Relaxed structures: Ga7AlN5As3

Biaxial strain was applied to Ga7AlN5As3 in the (0001) plane. Positive strain is tensile. Indices refer to the conventional cell of the ordered crystal (P3m1). The atoms and the rest of the lattice relaxed, so that the only stress is the imposed one.

Ga7AlN5As3 (P3m1), relaxed in SOGGA (VASP):
{"group": "P3m1", "cell": {"a": 6.94, "c": 5.7}, "sites": [["Al", "1a", 0, 0, 0.0212], ["As", "3d", 0.0122, 0.5061, 0.3664], ["Ga", "1c", "2/3", "1/3", 0.5335], ["Ga", "3d", 0.1438, 0.2876, 0.5377], ["Ga", "3d", 0.5009, 0.0017, 0.9475], ["N", "1a", 0, 0, 0.3756], ["N", "1c", "2/3", "1/3", 0.8706], ["N", "3d", 0.1551, 0.3101, 0.8815]]}

Ga7AlN5As3 (P3m1), relaxed in HSE06 (our DFT code):
{"group": "P3m1", "cell": {"a": 6.979, "c": 5.705}, "sites": [["Al", "1a", 0, 0, 0.0189], ["As", "3d", 0.0101, 0.5051, 0.3687], ["Ga", "1c", "2/3", "1/3", 0.5327], ["Ga", "3d", 0.1443, 0.2886, 0.5346], ["Ga", "3d", 0.5012, 0.0025, 0.9512], ["N", "1a", 0, 0, 0.3756], ["N", "1c", "2/3", "1/3", 0.8702], ["N", "3d", 0.1552, 0.3104, 0.8798]]}

Ga7AlN5As3 (P3m1), relaxed in HSEsol (our DFT code):
{"group": "P3m1", "cell": {"a": 6.919, "c": 5.668}, "sites": [["Al", "1a", 0, 0, 0.02], ["As", "3d", 0.0102, 0.5051, 0.3679], ["Ga", "1c", "2/3", "1/3", 0.5329], ["Ga", "3d", 0.1445, 0.289, 0.5349], ["Ga", "3d", 0.501, 0.002, 0.9507], ["N", "1a", 0, 0, 0.3765], ["N", "1c", "2/3", "1/3", 0.8705], ["N", "3d", 0.1558, 0.3115, 0.8799]]}

Ga7AlN5As3 (P3m1), -1.5% biaxial strain in the (0001) plane, relaxed in PBEsol (our DFT code):
{"group": "P3m1", "cell": {"a": 6.857, "c": 5.76}, "sites": [["Al", "1a", 0, 0, 0.0214], ["As", "3d", 0.0112, 0.5056, 0.3641], ["Ga", "1c", "2/3", "1/3", 0.537], ["Ga", "3d", 0.1444, 0.2889, 0.5383], ["Ga", "3d", 0.5004, 0.0008, 0.9498], ["N", "1a", 0, 0, 0.3744], ["N", "1c", "2/3", "1/3", 0.8702], ["N", "3d", 0.1555, 0.3111, 0.8802]]}

Ga7AlN5As3 (P3m1), -1.5% biaxial strain in the (0001) plane, relaxed in SOGGA (VASP):
{"group": "P3m1", "cell": {"a": 6.835, "c": 5.748}, "sites": [["Al", "1a", 0, 0, 0.0226], ["As", "3d", 0.0118, 0.5059, 0.3633], ["Ga", "1c", "2/3", "1/3", 0.5374], ["Ga", "3d", 0.1442, 0.2884, 0.5393], ["Ga", "3d", 0.5003, 0.0006, 0.9484], ["N", "1a", 0, 0, 0.3748], ["N", "1c", "2/3", "1/3", 0.8703], ["N", "3d", 0.1556, 0.3112, 0.8806]]}

Ga7AlN5As3 (P3m1), -1.5% biaxial strain in the (0001) plane, relaxed in r2SCAN (our DFT code):
{"group": "P3m1", "cell": {"a": 6.874, "c": 5.744}, "sites": [["Al", "1a", 0, 0, 0.0198], ["As", "3d", 0.0092, 0.5046, 0.3661], ["Ga", "1c", "2/3", "1/3", 0.5363], ["Ga", "3d", 0.145, 0.29, 0.5354], ["Ga", "3d", 0.5006, 0.0011, 0.9526], ["N", "1a", 0, 0, 0.3741], ["N", "1c", "2/3", "1/3", 0.8702], ["N", "3d", 0.1555, 0.311, 0.8791]]}

Ga7AlN5As3 (P3m1), -1.5% biaxial strain in the (0001) plane, relaxed in HSE06 (our DFT code):
{"group": "P3m1", "cell": {"a": 6.875, "c": 5.747}, "sites": [["Al", "1a", 0, 0, 0.0201], ["As", "3d", 0.0097, 0.5049, 0.3658], ["Ga", "1c", "2/3", "1/3", 0.5363], ["Ga", "3d", 0.1447, 0.2895, 0.536], ["Ga", "3d", 0.5007, 0.0013, 0.9518], ["N", "1a", 0, 0, 0.3749], ["N", "1c", "2/3", "1/3", 0.8701], ["N", "3d", 0.1558, 0.3115, 0.8792]]}

Ga7AlN5As3 (P3m1), -1.5% biaxial strain in the (0001) plane, relaxed in HSEsol (our DFT code):
{"group": "P3m1", "cell": {"a": 6.815, "c": 5.711}, "sites": [["Al", "1a", 0, 0, 0.0213], ["As", "3d", 0.0098, 0.5049, 0.365], ["Ga", "1c", "2/3", "1/3", 0.5367], ["Ga", "3d", 0.1449, 0.2898, 0.5364], ["Ga", "3d", 0.5005, 0.0009, 0.9514], ["N", "1a", 0, 0, 0.3758], ["N", "1c", "2/3", "1/3", 0.8702], ["N", "3d", 0.1562, 0.3125, 0.8792]]}

Ga7AlN5As3 (P3m1), -3% biaxial strain in the (0001) plane, relaxed in PBEsol (our DFT code):
{"group": "P3m1", "cell": {"a": 6.752, "c": 5.81}, "sites": [["Al", "1a", 0, 0, 0.0228], ["As", "3d", 0.0108, 0.5054, 0.3611], ["Ga", "1c", "2/3", "1/3", 0.5407], ["Ga", "3d", 0.0001, 0.5001, 0.9507], ["Ga", "3d", 0.1448, 0.2895, 0.54], ["N", "1a", 0, 0, 0.3734], ["N", "1c", "2/3", "1/3", 0.8697], ["N", "3d", 0.1559, 0.3118, 0.8793]]}

Ga7AlN5As3 (P3m1), -3% biaxial strain in the (0001) plane, relaxed in SOGGA (VASP):
{"group": "P3m1", "cell": {"a": 6.731, "c": 5.8}, "sites": [["Al", "1a", 0, 0, 0.0241], ["As", "3d", 0.0115, 0.5057, 0.3603], ["Ga", "1c", "2/3", "1/3", 0.5413], ["Ga", "3d", 0.0003, 0.5001, 0.9495], ["Ga", "3d", 0.1445, 0.289, 0.5411], ["N", "1a", 0, 0, 0.3735], ["N", "1c", "2/3", "1/3", 0.8698], ["N", "3d", 0.1559, 0.3119, 0.8796]]}

Ga7AlN5As3 (P3m1), -3% biaxial strain in the (0001) plane, relaxed in r2SCAN (our DFT code):
{"group": "P3m1", "cell": {"a": 6.769, "c": 5.79}, "sites": [["Al", "1a", 0, 0, 0.021], ["As", "3d", 0.0089, 0.5045, 0.3631], ["Ga", "1c", "2/3", "1/3", 0.5399], ["Ga", "3d", 0.1453, 0.2907, 0.5372], ["Ga", "3d", 0.5001, 0.0002, 0.9532], ["N", "1a", 0, 0, 0.3733], ["N", "1c", "2/3", "1/3", 0.8697], ["N", "3d", 0.1559, 0.3118, 0.8784]]}

Ga7AlN5As3 (P3m1), -3% biaxial strain in the (0001) plane, relaxed in HSE06 (our DFT code):
{"group": "P3m1", "cell": {"a": 6.77, "c": 5.79}, "sites": [["Al", "1a", 0, 0, 0.0215], ["As", "3d", 0.0093, 0.5047, 0.3629], ["Ga", "1c", "2/3", "1/3", 0.5398], ["Ga", "3d", 0.1451, 0.2903, 0.5376], ["Ga", "3d", 0.5002, 0.0004, 0.9527], ["N", "1a", 0, 0, 0.374], ["N", "1c", "2/3", "1/3", 0.8697], ["N", "3d", 0.1561, 0.3123, 0.8785]]}

Ga7AlN5As3 (P3m1), -3% biaxial strain in the (0001) plane, relaxed in HSEsol (our DFT code):
{"group": "P3m1", "cell": {"a": 6.711, "c": 5.755}, "sites": [["Al", "1a", 0, 0, 0.0228], ["As", "3d", 0.0094, 0.5047, 0.3621], ["Ga", "1c", "2/3", "1/3", 0.5401], ["Ga", "3d", 0.1453, 0.2906, 0.5381], ["Ga", "3d", 0.5001, 0.0001, 0.9524], ["N", "1a", 0, 0, 0.3747], ["N", "1c", "2/3", "1/3", 0.8697], ["N", "3d", 0.1565, 0.3131, 0.8784]]}

Ga7AlN5As3 (P3m1), -4.5% biaxial strain in the (0001) plane, relaxed in PBEsol (our DFT code):
{"group": "P3m1", "cell": {"a": 6.648, "c": 5.866}, "sites": [["Al", "1a", 0, 0, 0.0241], ["As", "3d", 0.0106, 0.5053, 0.3581], ["Ga", "1c", "2/3", "1/3", 0.5446], ["Ga", "3d", 0.001, 0.5005, 0.9517], ["Ga", "3d", 0.145, 0.2899, 0.542], ["N", "1a", 0, 0, 0.3718], ["N", "1c", "2/3", "1/3", 0.8692], ["N", "3d", 0.1561, 0.3123, 0.8783]]}

Ga7AlN5As3 (P3m1), -4.5% biaxial strain in the (0001) plane, relaxed in SOGGA (VASP):
{"group": "P3m1", "cell": {"a": 6.627, "c": 5.861}, "sites": [["Al", "1a", 0, 0, 0.0255], ["As", "3d", 0.0112, 0.5056, 0.3571], ["Ga", "1c", "2/3", "1/3", 0.5456], ["Ga", "3d", 0.0011, 0.5006, 0.9505], ["Ga", "3d", 0.1447, 0.2893, 0.5432], ["N", "1a", 0, 0, 0.3718], ["N", "1c", "2/3", "1/3", 0.8694], ["N", "3d", 0.1562, 0.3123, 0.8785]]}

Ga7AlN5As3 (P3m1), -4.5% biaxial strain in the (0001) plane, relaxed in r2SCAN (our DFT code):
{"group": "P3m1", "cell": {"a": 6.664, "c": 5.84}, "sites": [["Al", "1a", 0, 0, 0.0223], ["As", "3d", 0.0085, 0.5043, 0.3601], ["Ga", "1c", "2/3", "1/3", 0.5438], ["Ga", "3d", 0.0006, 0.5003, 0.9538], ["Ga", "3d", 0.1456, 0.2912, 0.5393], ["N", "1a", 0, 0, 0.3723], ["N", "1c", "2/3", "1/3", 0.8692], ["N", "3d", 0.1561, 0.3122, 0.8776]]}

Ga7AlN5As3 (P3m1), -4.5% biaxial strain in the (0001) plane, relaxed in HSE06 (our DFT code):
{"group": "P3m1", "cell": {"a": 6.665, "c": 5.835}, "sites": [["Al", "1a", 0, 0, 0.023], ["As", "3d", 0.0087, 0.5043, 0.3601], ["Ga", "1c", "2/3", "1/3", 0.5433], ["Ga", "3d", 0.0004, 0.5002, 0.9537], ["Ga", "3d", 0.1456, 0.2911, 0.5391], ["N", "1a", 0, 0, 0.373], ["N", "1c", "2/3", "1/3", 0.8692], ["N", "3d", 0.1563, 0.3127, 0.8776]]}

Ga7AlN5As3 (P3m1), -4.5% biaxial strain in the (0001) plane, relaxed in HSEsol (our DFT code):
{"group": "P3m1", "cell": {"a": 6.607, "c": 5.8}, "sites": [["Al", "1a", 0, 0, 0.0244], ["As", "3d", 0.0088, 0.5044, 0.3592], ["Ga", "1c", "2/3", "1/3", 0.5436], ["Ga", "3d", 0.0006, 0.5003, 0.9534], ["Ga", "3d", 0.1457, 0.2914, 0.5397], ["N", "1a", 0, 0, 0.3736], ["N", "1c", "2/3", "1/3", 0.8692], ["N", "3d", 0.1567, 0.3134, 0.8774]]}

Ga7AlN5As3 (P3m1), -4.5% biaxial strain in the (0001) plane, other dimensions held, relaxed in PBEsol (our DFT code):
{"group": "P3m1", "cell": {"a": 6.648, "c": 5.713}, "sites": [["Al", "1a", 0, 0, 0.0256], ["As", "3d", 0.0122, 0.5061, 0.3593], ["Ga", "1c", "2/3", "1/3", 0.54], ["Ga", "3d", 0.0008, 0.5004, 0.9493], ["Ga", "3d", 0.1445, 0.2891, 0.5412], ["N", "1a", 0, 0, 0.3708], ["N", "1c", "2/3", "1/3", 0.8711], ["N", "3d", 0.1557, 0.3114, 0.881]]}

Ga7AlN5As3 (P3m1), -4.5% biaxial strain in the (0001) plane, other dimensions held, relaxed in SOGGA (VASP):
{"group": "P3m1", "cell": {"a": 6.627, "c": 5.7}, "sites": [["Al", "1a", 0, 0, 0.0268], ["As", "3d", 0.0129, 0.5064, 0.3585], ["Ga", "1c", "2/3", "1/3", 0.5405], ["Ga", "3d", 0.0009, 0.5005, 0.9479], ["Ga", "3d", 0.1443, 0.2885, 0.5423], ["N", "1a", 0, 0, 0.3711], ["N", "1c", "2/3", "1/3", 0.8714], ["N", "3d", 0.1557, 0.3114, 0.8814]]}

Ga7AlN5As3 (P3m1), -4.5% biaxial strain in the (0001) plane, other dimensions held, relaxed in r2SCAN (our DFT code):
{"group": "P3m1", "cell": {"a": 6.664, "c": 5.703}, "sites": [["Al", "1a", 0, 0, 0.0237], ["As", "3d", 0.0099, 0.505, 0.3614], ["Ga", "1c", "2/3", "1/3", 0.5397], ["Ga", "3d", 0.0005, 0.5003, 0.9521], ["Ga", "3d", 0.1452, 0.2903, 0.5383], ["N", "1a", 0, 0, 0.3707], ["N", "1c", "2/3", "1/3", 0.8711], ["N", "3d", 0.1558, 0.3116, 0.8798]]}

Ga7AlN5As3 (P3m1), -4.5% biaxial strain in the (0001) plane, other dimensions held, relaxed in HSE06 (our DFT code):
{"group": "P3m1", "cell": {"a": 6.665, "c": 5.705}, "sites": [["Al", "1a", 0, 0, 0.0243], ["As", "3d", 0.0104, 0.5052, 0.3611], ["Ga", "1c", "2/3", "1/3", 0.5396], ["Ga", "3d", 0.0003, 0.5002, 0.9514], ["Ga", "3d", 0.1449, 0.2899, 0.5388], ["N", "1a", 0, 0, 0.3715], ["N", "1c", "2/3", "1/3", 0.8709], ["N", "3d", 0.156, 0.3119, 0.8799]]}

Ga7AlN5As3 (P3m1), -4.5% biaxial strain in the (0001) plane, other dimensions held, relaxed in HSEsol (our DFT code):
{"group": "P3m1", "cell": {"a": 6.607, "c": 5.668}, "sites": [["Al", "1a", 0, 0, 0.0254], ["As", "3d", 0.0105, 0.5053, 0.3603], ["Ga", "1c", "2/3", "1/3", 0.5398], ["Ga", "3d", 0.0006, 0.5003, 0.9511], ["Ga", "3d", 0.1451, 0.2901, 0.5393], ["N", "1a", 0, 0, 0.3721], ["N", "1c", "2/3", "1/3", 0.871], ["N", "3d", 0.1563, 0.3126, 0.8798]]}
